ZrWO2 (P-6)

This crystal was derived from TiWO2 (P-6; itself made from TaN by substitution) by replacing Ti by Zr.

Method
PBE: plane-wave DFT (VASP), gave the structure
PET-OMat-S: machine-learned potential, relaxed for itself

Computing times, on virtual CPUs of a shared server
Method | k-points | One run
PBE (VASP) | 8×8×5 | 2.7 min on 2 CPUs
PET-OMat-S | n/a | under 1 s on 1 CPU
One run is the wall time to compute the 12-atom cell from scratch, at fixed geometry with those k-points, plus any analysis of its bands, orbitals and charges, which differs between methods.

A machine-learned potential finds that this structure, once disturbed, distorts and gains at least 97 meV per atom. The density of states is a broadened average over interpolated bands, and can be 20% or more from the value at the Fermi level itself.

Properties
Property | PBE | PET-OMat-S
Formation energy (eV/atom) | −1.421 | n/a
Volume per atom (Å³) | 12.11 | 12.71
Density of states within 0.4 eV of E_F (states/eV per atom) | 0.58 | n/a

It has no band gap in PBE, and the states at the Fermi level are mainly W d and Zr d.

Stability
At 0 K, PET-OMat-S finds it unstable, with imaginary vibration at the zone centre (down to 117i cm⁻¹).

Structure
The crystal is hexagonal (P-6). Its primitive cell in POSCAR format:
ZrWO2
1.0
4.9496 0 0
-2.4748 4.2865 0
0 0 6.8483
O Zr W
6 3 3
Direct
0.4226 0.9909 0.7504
0.5683 0.5774 0.7504
0.0091 0.4317 0.7504
0.4226 0.9909 0.2496
0.5683 0.5774 0.2496
0.0091 0.4317 0.2496
0 0 0.7393
0.6667 0.3333 0
0 0 0.2607
0.3333 0.6667 0
0.3333 0.6667 0.5
0.6667 0.3333 0.5